Relaxed structures: SrAuP

In SrAuP, every P atom was replaced by As or Sb. Each began in the structure of SrAuP, and the atoms and the lattice relaxed within its symmetry.

SrAuP (P-6m2), relaxed in AM05 (VASP):
{"group": "P-6m2", "cell": {"a": 4.258, "c": 4.333}, "sites": [["Au", "1d", "1/3", "2/3", 0.5], ["P", "1f", "2/3", "1/3", 0.5], ["Sr", "1a", 0, 0, 0]]}

SrAuP (P-6m2), relaxed in MS2 (GPAW):
{"group": "P-6m2", "cell": {"a": 4.318, "c": 4.318}, "sites": [["Au", "1d", "1/3", "2/3", 0.5], ["P", "1f", "2/3", "1/3", 0.5], ["Sr", "1a", 0, 0, 0]]}

SrAuP (P-6m2), relaxed in HSE06 (our DFT code):
{"group": "P-6m2", "cell": {"a": 4.312, "c": 4.332}, "sites": [["Au", "1d", "1/3", "2/3", 0.5], ["P", "1f", "2/3", "1/3", 0.5], ["Sr", "1a", 0, 0, 0]]}

SrAuAs (P-6m2), relaxed in AM05 (VASP):
{"group": "P-6m2", "cell": {"a": 4.412, "c": 4.357}, "sites": [["As", "1f", "2/3", "1/3", 0.5], ["Au", "1d", "1/3", "2/3", 0.5], ["Sr", "1a", 0, 0, 0]]}

SrAuAs (P-6m2), relaxed in MS-PBEl (VASP):
{"group": "P-6m2", "cell": {"a": 4.44, "c": 4.46}, "sites": [["As", "1f", "2/3", "1/3", 0.5], ["Au", "1d", "1/3", "2/3", 0.5], ["Sr", "1a", 0, 0, 0]]}

SrAuAs (P-6m2), relaxed in MS2 (GPAW):
{"group": "P-6m2", "cell": {"a": 4.433, "c": 4.379}, "sites": [["As", "1f", "2/3", "1/3", 0.5], ["Au", "1d", "1/3", "2/3", 0.5], ["Sr", "1a", 0, 0, 0]]}

SrAuSb (P-6m2), relaxed in PBEsol (our DFT code):
{"group": "P-6m2", "cell": {"a": 4.631, "c": 4.486}, "sites": [["Au", "1d", "1/3", "2/3", 0.5], ["Sb", "1f", "2/3", "1/3", 0.5], ["Sr", "1a", 0, 0, 0]]}

SrAuSb (P-6m2), relaxed in AM05 (VASP):
{"group": "P-6m2", "cell": {"a": 4.634, "c": 4.513}, "sites": [["Au", "1d", "1/3", "2/3", 0.5], ["Sb", "1f", "2/3", "1/3", 0.5], ["Sr", "1a", 0, 0, 0]]}

SrAuSb (P-6m2), relaxed in MS-PBEl (VASP):
{"group": "P-6m2", "cell": {"a": 4.653, "c": 4.633}, "sites": [["Au", "1d", "1/3", "2/3", 0.5], ["Sb", "1f", "2/3", "1/3", 0.5], ["Sr", "1a", 0, 0, 0]]}

SrAuSb (P-6m2), relaxed in MS2 (GPAW):
{"group": "P-6m2", "cell": {"a": 4.634, "c": 4.55}, "sites": [["Au", "1d", "1/3", "2/3", 0.5], ["Sb", "1f", "2/3", "1/3", 0.5], ["Sr", "1a", 0, 0, 0]]}

SrAuSb (P-6m2), relaxed in HSE06 (our DFT code):
{"group": "P-6m2", "cell": {"a": 4.677, "c": 4.551}, "sites": [["Au", "1d", "1/3", "2/3", 0.5], ["Sb", "1f", "2/3", "1/3", 0.5], ["Sr", "1a", 0, 0, 0]]}

SrAuAs (P-6m2), held on the lattice of SrAuP, relaxed in r2SCAN (our DFT code):
{"group": "P-6m2", "cell": {"a": 4.307, "c": 4.34}, "sites": [["As", "1f", "2/3", "1/3", 0.5], ["Au", "1d", "1/3", "2/3", 0.5], ["Sr", "1a", 0, 0, 0]]}

SrAuAs (P-6m2), held on the lattice of SrAuP, relaxed in PBEsol (our DFT code):
{"group": "P-6m2", "cell": {"a": 4.258, "c": 4.314}, "sites": [["As", "1f", "2/3", "1/3", 0.5], ["Au", "1d", "1/3", "2/3", 0.5], ["Sr", "1a", 0, 0, 0]]}

SrAuAs (P-6m2), held on the lattice of SrAuP, relaxed in AM05 (VASP):
{"group": "P-6m2", "cell": {"a": 4.258, "c": 4.333}, "sites": [["As", "1f", "2/3", "1/3", 0.5], ["Au", "1d", "1/3", "2/3", 0.5], ["Sr", "1a", 0, 0, 0]]}

SrAuAs (P-6m2), held on the lattice of SrAuP, relaxed in MS-PBEl (VASP):
{"group": "P-6m2", "cell": {"a": 4.305, "c": 4.409}, "sites": [["As", "1f", "2/3", "1/3", 0.5], ["Au", "1d", "1/3", "2/3", 0.5], ["Sr", "1a", 0, 0, 0]]}

SrAuAs (P-6m2), held on the lattice of SrAuP, relaxed in MS2 (GPAW):
{"group": "P-6m2", "cell": {"a": 4.318, "c": 4.318}, "sites": [["As", "1f", "2/3", "1/3", 0.5], ["Au", "1d", "1/3", "2/3", 0.5], ["Sr", "1a", 0, 0, 0]]}

SrAuAs (P-6m2), held on the lattice of SrAuP, relaxed in HSE06 (our DFT code):
{"group": "P-6m2", "cell": {"a": 4.312, "c": 4.332}, "sites": [["As", "1f", "2/3", "1/3", 0.5], ["Au", "1d", "1/3", "2/3", 0.5], ["Sr", "1a", 0, 0, 0]]}
